Relaxed structures: NiAgGa4

A uniaxial stress strained NiAgGa4 along [001]. Positive strain is tensile. The atoms and the rest of the lattice relaxed, so that the only stress is the imposed one.

NiAgGa4 (P4/mmm), relaxed in BEEF-vdW (VASP):
{"group": "P4/mmm", "cell": {"a": 4.095, "c": 6.52}, "sites": [["Ag", "1d", 0.5, 0.5, 0.5], ["Ga", "4i", 0, 0.5, 0.2158], ["Ni", "1a", 0, 0, 0]]}

NiAgGa4 (P4/mmm), -1% uniaxial strain along [001], relaxed in r2SCAN (VASP):
{"group": "P4/mmm", "cell": {"a": 4.028, "c": 6.2}, "sites": [["Ag", "1d", 0.5, 0.5, 0.5], ["Ga", "4i", 0, 0.5, 0.218], ["Ni", "1a", 0, 0, 0]]}

NiAgGa4 (P4/mmm), -1% uniaxial strain along [001], relaxed in PBEsol (VASP):
{"group": "P4/mmm", "cell": {"a": 4.022, "c": 6.153}, "sites": [["Ag", "1d", 0.5, 0.5, 0.5], ["Ga", "4i", 0, 0.5, 0.2201], ["Ni", "1a", 0, 0, 0]]}

NiAgGa4 (P4/mmm), -1% uniaxial strain along [001], relaxed in BEEF-vdW (VASP):
{"group": "P4/mmm", "cell": {"a": 4.11, "c": 6.454}, "sites": [["Ag", "1d", 0.5, 0.5, 0.5], ["Ga", "4i", 0, 0.5, 0.2165], ["Ni", "1a", 0, 0, 0]]}

NiAgGa4 (P4/mmm), -2% uniaxial strain along [001], relaxed in r2SCAN (VASP):
{"group": "P4/mmm", "cell": {"a": 4.044, "c": 6.137}, "sites": [["Ag", "1d", 0.5, 0.5, 0.5], ["Ga", "4i", 0, 0.5, 0.2187], ["Ni", "1a", 0, 0, 0]]}

NiAgGa4 (P4/mmm), -2% uniaxial strain along [001], relaxed in PBEsol (VASP):
{"group": "P4/mmm", "cell": {"a": 4.038, "c": 6.091}, "sites": [["Ag", "1d", 0.5, 0.5, 0.5], ["Ga", "4i", 0, 0.5, 0.2207], ["Ni", "1a", 0, 0, 0]]}

NiAgGa4 (P4/mmm), -2% uniaxial strain along [001], relaxed in BEEF-vdW (VASP):
{"group": "P4/mmm", "cell": {"a": 4.126, "c": 6.389}, "sites": [["Ag", "1d", 0.5, 0.5, 0.5], ["Ga", "4i", 0, 0.5, 0.2171], ["Ni", "1a", 0, 0, 0]]}

NiAgGa4 (P4/mmm), -3% uniaxial strain along [001], relaxed in r2SCAN (VASP):
{"group": "P4/mmm", "cell": {"a": 4.061, "c": 6.075}, "sites": [["Ag", "1d", 0.5, 0.5, 0.5], ["Ga", "4i", 0, 0.5, 0.2195], ["Ni", "1a", 0, 0, 0]]}

NiAgGa4 (P4/mmm), -3% uniaxial strain along [001], relaxed in PBEsol (VASP):
{"group": "P4/mmm", "cell": {"a": 4.054, "c": 6.029}, "sites": [["Ag", "1d", 0.5, 0.5, 0.5], ["Ga", "4i", 0, 0.5, 0.2213], ["Ni", "1a", 0, 0, 0]]}

NiAgGa4 (P4/mmm), -3% uniaxial strain along [001], relaxed in BEEF-vdW (VASP):
{"group": "P4/mmm", "cell": {"a": 4.142, "c": 6.324}, "sites": [["Ag", "1d", 0.5, 0.5, 0.5], ["Ga", "4i", 0, 0.5, 0.2177], ["Ni", "1a", 0, 0, 0]]}

NiAgGa4 (P4/mmm), -3% uniaxial strain along [001], other dimensions held, relaxed in r2SCAN (VASP):
{"group": "P4/mmm", "cell": {"a": 4.011, "c": 6.075}, "sites": [["Ag", "1d", 0.5, 0.5, 0.5], ["Ga", "4i", 0, 0.5, 0.2198], ["Ni", "1a", 0, 0, 0]]}

NiAgGa4 (P4/mmm), -3% uniaxial strain along [001], other dimensions held, relaxed in PBEsol (VASP):
{"group": "P4/mmm", "cell": {"a": 4.005, "c": 6.029}, "sites": [["Ag", "1d", 0.5, 0.5, 0.5], ["Ga", "4i", 0, 0.5, 0.2215], ["Ni", "1a", 0, 0, 0]]}

NiAgGa4 (P4/mmm), -3% uniaxial strain along [001], other dimensions held, relaxed in BEEF-vdW (VASP):
{"group": "P4/mmm", "cell": {"a": 4.095, "c": 6.324}, "sites": [["Ag", "1d", 0.5, 0.5, 0.5], ["Ga", "4i", 0, 0.5, 0.2178], ["Ni", "1a", 0, 0, 0]]}
